Computed properties of ScRhPt2 (P4/mmm)

ScRhPt2 was modelled from ScRhAu2 (P4/mmm) by replacing Au by Pt.

Structure relaxed by r2SCAN in our DFT code. Relaxed separately: PBEsol (our DFT code).

Computing times, on virtual CPUs of a shared AMD EPYC server
Method | k-points | One run
r2SCAN (our DFT code) | 9×9×9 | 25 s on 1 CPU
PBEsol (our DFT code) | 9×9×9 | 18 s on 1 CPU
TPSS (Quantum ESPRESSO) | 9×9×9 | not given
TM (VASP) | 9×9×9 | not given
HSE06 (our DFT code) | 7×7×7 | 45 s on 2 CPUs
PBEsol+DMFT (w2dynamics) | 14×14×14 | not given
One run is the wall time to compute the 4-atom cell from scratch, at fixed geometry with those k-points, plus any analysis of its bands, orbitals and charges, which differs between methods. DMFT's k-points and times are for primitive cells, which can have fewer atoms, and one run covers its bands and all the iterations of its loop.

The plasma energy is the unscreened one, from the bands' slopes on the Fermi surface, which was sampled on a fine grid of its own, and not on the k-mesh. It is not the plasmon's energy, which is shifted by transitions between bands. Among metals that have been measured, Drude fits to optical data mostly come within 10% of such values for simple and noble metals. They are up to about 40% lower for transition metals and their compounds, and lower still for strongly correlated ones. The mean over directions is a root mean square. Spin-orbit coupling can matter with Pt: in tests on metals with 5d elements, it lowered the plasma energy by 5% typically and 17% at most. The resistivity is only the part that phonons cause in a perfect, ordered crystal, by the Boltzmann equation with harmonic phonons and no thermal expansion. In tests, half of 74 compounds measured 1.1 to 2 times r2SCAN's value, or 1.2 to 2.1 times PBEsol's, in part from their defects. A quarter measured more, carbides often several times as much, and a few about a third less than was computed. Spin-orbit coupling is left out, and can matter with Pt: in tests with Ta, W, Re, Ir and Pt, leaving it out put the resistivity 4 to 36% low. The mean over directions is the inverse of the mean conductivity, and is near a polycrystal's value.

The crystal is tetragonal (P4/mmm). Its primitive cell in POSCAR format:
ScRhPt2
1.0
3.9248 0 0
0 3.9248 0
0 0 3.9954
Sc Rh Pt
1 1 2
Direct
0 0 0
0.5 0.5 0
0 0.5 0.5
0.5 0 0.5

Property | r2SCAN | PBEsol
Formation energy (eV/atom) | −0.992 | −0.927
Volume per atom (Å³) | 15.39 | 15.08
Resistivity from phonons at 300 K (mean over directions), in μΩ cm | 12.4 | 11.7
Drude plasma energy (mean over directions), in eV | 5.84 | 5.77

It has no band gap in r2SCAN, and the states at the Fermi level are mainly Pt d and Rh d. It has none in HSE06 either. Dynamical mean-field theory (PBEsol+DMFT in w2dynamics; U = 4.5 eV and J = 0.67 eV on Rh d) describes the paramagnet at 600 K. Such results depend on U and J. The paramagnet is a Fermi liquid. It has a mass enhancement of 1.1 and no large unscreened d moment.

At 0 K, r2SCAN finds no imaginary vibration in a supercell of 108 atoms.